Relaxed structures: Cu3AsP2Cl2

Hydrostatic pressure was applied to Cu3AsP2Cl2. The atoms and the lattice relaxed at each pressure.

Cu3AsP2Cl2 (Fmm2), unstable to distortion according to a learned potential, relaxed in PBE (GPAW):
{"group": "Fmm2", "cell": {"a": 6.682, "b": 8.06, "c": 12.349}, "sites": [["As", "4a", 0, 0, 0.025], ["Cl", "8c", 0, 0.209, 0.3667], ["Cu", "4a", 0, 0, 0.5041], ["Cu", "8b", 0.25, 0.25, 0.2281], ["P", "8d", 0.2317, 0, 0.6407]]}

Cu3AsP2Cl2 (Fmm2), at 1.5 GPa, relaxed in PBE (GPAW):
{"group": "Fmm2", "cell": {"a": 6.554, "b": 8.019, "c": 12.273}, "sites": [["As", "4a", 0, 0, 0.0217], ["Cl", "8c", 0, 0.2095, 0.3686], ["Cu", "4a", 0, 0, 0.5033], ["Cu", "8b", 0.25, 0.25, 0.2278], ["P", "8d", 0.2314, 0, 0.6412]]}

Cu3AsP2Cl2 (Fmm2), at 3 GPa, relaxed in PBE (GPAW):
{"group": "Fmm2", "cell": {"a": 6.437, "b": 7.996, "c": 12.194}, "sites": [["As", "4a", 0, 0, 0.0189], ["Cl", "8c", 0, 0.2099, 0.3701], ["Cu", "4a", 0, 0, 0.5026], ["Cu", "8b", 0.25, 0.25, 0.2273], ["P", "8d", 0.231, 0, 0.6418]]}

Cu3AsP2Cl2 (Fmm2), at 4.5 GPa, relaxed in PBE (GPAW):
{"group": "Fmm2", "cell": {"a": 6.332, "b": 7.998, "c": 12.087}, "sites": [["As", "4a", 0, 0, 0.0159], ["Cl", "8c", 0, 0.2103, 0.3719], ["Cu", "4a", 0, 0, 0.5019], ["Cu", "8b", 0.25, 0.25, 0.2265], ["P", "8d", 0.231, 0, 0.6427]]}

Cu3AsP2Cl2 (Fmm2), at 6 GPa, relaxed in PBE (GPAW):
{"group": "Fmm2", "cell": {"a": 6.225, "b": 8.062, "c": 11.898}, "sites": [["As", "4a", 0, 0, 0.0123], ["Cl", "8c", 0, 0.2109, 0.3742], ["Cu", "4a", 0, 0, 0.5012], ["Cu", "8b", 0.25, 0.25, 0.2246], ["P", "8d", 0.2316, 0, 0.6445]]}
